Relaxed structures: Ca3Ag3As2Sb

In Ca3Ag3As2Sb, every Ag atom was replaced by Cu or Hg. Each began in the structure of Ca3Ag3As2Sb, and the atoms and the lattice relaxed within its symmetry.

Ca3Ag3As2Sb (P-62m), relaxed in PBEsol (VASP):
{"group": "P-62m", "cell": {"a": 7.206, "c": 4.333}, "sites": [["Ag", "3g", 0, 0.7437, 0.5], ["As", "2d", "1/3", "2/3", 0.5], ["Ca", "3f", 0, 0.4299, 0], ["Sb", "1a", 0, 0, 0]]}

Ca3Ag3As2Sb (P-62m), relaxed in MS1 (VASP):
{"group": "P-62m", "cell": {"a": 7.303, "c": 4.369}, "sites": [["Ag", "3g", 0, 0.7454, 0.5], ["As", "2d", "1/3", "2/3", 0.5], ["Ca", "3f", 0, 0.4299, 0], ["Sb", "1a", 0, 0, 0]]}

Ca3Cu3As2Sb (P-62m), relaxed in PBEsol (VASP):
{"group": "P-62m", "cell": {"a": 6.839, "c": 4.259}, "sites": [["As", "2d", "1/3", "2/3", 0.5], ["Ca", "3f", 0, 0.4411, 0], ["Cu", "3g", 0, 0.7515, 0.5], ["Sb", "1a", 0, 0, 0]]}

Ca3Cu3As2Sb (P-62m), relaxed in MS1 (VASP):
{"group": "P-62m", "cell": {"a": 6.94, "c": 4.282}, "sites": [["As", "2d", "1/3", "2/3", 0.5], ["Ca", "3f", 0, 0.4398, 0], ["Cu", "3g", 0, 0.7539, 0.5], ["Sb", "1a", 0, 0, 0]]}

Ca3Hg3As2Sb (P-62m), unstable to distortion according to a learned potential, relaxed in PBEsol (VASP):
{"group": "P-62m", "cell": {"a": 7.775, "c": 4.255}, "sites": [["As", "2d", "1/3", "2/3", 0.5], ["Ca", "3f", 0, 0.4158, 0], ["Hg", "3g", 0, 0.7331, 0.5], ["Sb", "1a", 0, 0, 0]]}

Ca3Hg3As2Sb (P-62m), unstable to distortion according to a learned potential, relaxed in MS1 (VASP):
{"group": "P-62m", "cell": {"a": 7.846, "c": 4.292}, "sites": [["As", "2d", "1/3", "2/3", 0.5], ["Ca", "3f", 0, 0.4177, 0], ["Hg", "3g", 0, 0.7345, 0.5], ["Sb", "1a", 0, 0, 0]]}
